Relaxed structures: Nb2Mo4IrAl

In Nb2Mo4IrAl, every Al atom was replaced by Ga or Pt. Each began in the structure of Nb2Mo4IrAl, and the atoms and the lattice relaxed within its symmetry.

Nb2Mo4IrAl (Pm), relaxed in SOGGA11 (VASP):
{"group": "Pm", "cell": {"a": 5.002, "b": 5.01, "c": 5.049, "beta": 90.37}, "sites": [["Al", "1b", 0.4971, 0.5, 0.4969], ["Ir", "1a", 0.998, 0, 0.0006], ["Mo", "1a", 0.494, 0, 0.2565], ["Mo", "1b", 0.2558, 0.5, 0.9937], ["Mo", "2c", 0.0016, 0.2508, 0.496], ["Nb", "1a", 0.4966, 0, 0.7541], ["Nb", "1b", 0.7552, 0.5, 0.0062]]}

Nb2Mo4IrGa (Pm), relaxed in PBEsol (our DFT code):
{"group": "Pm", "cell": {"a": 4.977, "b": 4.981, "c": 5.011, "beta": 90.41}, "sites": [["Ga", "1b", 0.4984, 0.5, 0.4982], ["Ir", "1a", 0.999, 0, 0.001], ["Mo", "1a", 0.4939, 0, 0.2535], ["Mo", "1b", 0.2522, 0.5, 0.9925], ["Mo", "2c", 0.0023, 0.2505, 0.4969], ["Nb", "1a", 0.4985, 0, 0.7524], ["Nb", "1b", 0.7533, 0.5, 0.0086]]}

Nb2Mo4IrGa (Pm), relaxed in SOGGA11 (VASP):
{"group": "Pm", "cell": {"a": 5.002, "b": 5.01, "c": 5.053, "beta": 90.62}, "sites": [["Ga", "1b", 0.4988, 0.5, 0.4982], ["Ir", "1a", 0.9964, 0, 0.9996], ["Mo", "1a", 0.4911, 0, 0.2551], ["Mo", "1b", 0.254, 0.5, 0.989], ["Mo", "2c", 0.0033, 0.2497, 0.4955], ["Nb", "1a", 0.4972, 0, 0.7545], ["Nb", "1b", 0.7557, 0.5, 0.0125]]}

Nb2Mo4IrPt (Pm), relaxed in PBEsol (our DFT code):
{"group": "Pm", "cell": {"a": 5.008, "b": 4.995, "c": 5.02, "beta": 90.3}, "sites": [["Ir", "1a", 0.0084, 0, 0.9928], ["Mo", "1a", 0.507, 0, 0.2459], ["Mo", "1b", 0.7515, 0.5, 0.0101], ["Mo", "2c", 0.9926, 0.2463, 0.4925], ["Nb", "1a", 0.5059, 0, 0.7511], ["Nb", "1b", 0.2482, 0.5, 0.0062], ["Pt", "1b", 0.4938, 0.5, 0.5089]]}
